Relaxed structures: GaAlNP

One point defect at a time was put into strained GaAlNP: P vacancy (next to 3 Al and 1 Ga); Ga-on-P antisite (next to 3 Al and 1 Ga); P interstitial. The perfect cell has 32 atoms. Its lattice was held, and the atoms relaxed.

GaAlNP (P3m1), under +0.8% of biaxial strain in the (0001) plane, relaxed in PBE:
{"group": "P3m1", "cell": {"a": 3.548, "c": 11.659}, "sites": [["Al", "1a", 0, 0, 0.2276], ["Al", "1c", "2/3", "1/3", 0.0238], ["Ga", "1a", 0, 0, 0.7349], ["Ga", "1c", "2/3", "1/3", 0.5178], ["N", "1c", "2/3", "1/3", 0.1873], ["N", "1c", "2/3", "1/3", 0.6875], ["P", "1a", 0, 0, 0.4318], ["P", "1a", 0, 0, 0.9393]]}

A neutral Ga-on-P antisite (next to 3 Al and 1 Ga) in GaAlNP (P3m1), under +0.8% of biaxial strain in the (0001) plane, 32-atom cell, relaxed in PBE:
{"group": "P3m1", "cell": {"a": 7.095, "c": 11.659}, "sites": [["Al", "1a", 0, 0, 0.223], ["Al", "1b", "1/3", "2/3", 0.0243], ["Al", "3d", 0.3386, 0.1693, 0.0316], ["Al", "3d", 0.5005, 0.0009, 0.2301], ["Ga", "1a", 0, 0, 0.7287], ["Ga", "1a", 0, 0, 0.9289], ["Ga", "1b", "1/3", "2/3", 0.5213], ["Ga", "3d", 0.3351, 0.1676, 0.5151], ["Ga", "3d", 0.5023, 0.0046, 0.7325], ["N", "1b", "1/3", "2/3", 0.1874], ["N", "1b", "1/3", "2/3", 0.6895], ["N", "3d", 0.3399, 0.17, 0.6828], ["N", "3d", 0.341, 0.1705, 0.1932], ["P", "1a", 0, 0, 0.4293], ["P", "3d", 0.0037, 0.5018, 0.4318], ["P", "3d", 0.5003, 0.0006, 0.9387]]}

A neutral P interstitial in GaAlNP (P3m1), under +0.8% of biaxial strain in the (0001) plane, 32-atom cell, spin-polarized, relaxed in PBE:
33
Lattice="-3.5476 -6.1447 0 7.0953 0 0 0 0 11.6587" pbc="T T T"
Al -0.087 -4.105 0.326
Al 1.699 -1.144 0.303
Al 3.606 -3.923 0.35
N 5.685 -0.275 1.621
P 5.221 -1.783 2.113
N 0.058 -4.275 2.215
N 3.458 -4.093 2.249
N 1.649 -1.214 2.22
Al -1.899 -5.244 2.638
Al 1.789 -4.995 2.652
Al 0.19 -2.429 2.796
Al 3.149 -2.268 2.854
P -1.828 -5.208 5.007
P 1.744 -5.206 5.035
P -0.004 -2.138 5.12
P 3.459 -2.125 5.162
Ga -0.057 -4.204 6.045
Ga 3.523 -4.188 6.075
Ga 1.723 -1.053 6.137
Ga 5.285 -1.095 6.052
N -0.072 -4.172 7.999
N 3.557 -4.148 8.029
N 5.3 -1.048 8.022
N 1.736 -1.041 8.079
Ga 1.743 -5.128 8.499
Ga -1.813 -5.167 8.637
Ga -0.017 -2.112 8.563
Ga 3.514 -2.083 8.622
P 1.784 -4.595 10.738
P -0.078 -2.079 10.883
P 3.642 -1.873 10.972
P -1.85 -5.185 11.069
Al 5.457 -0.553 11.48
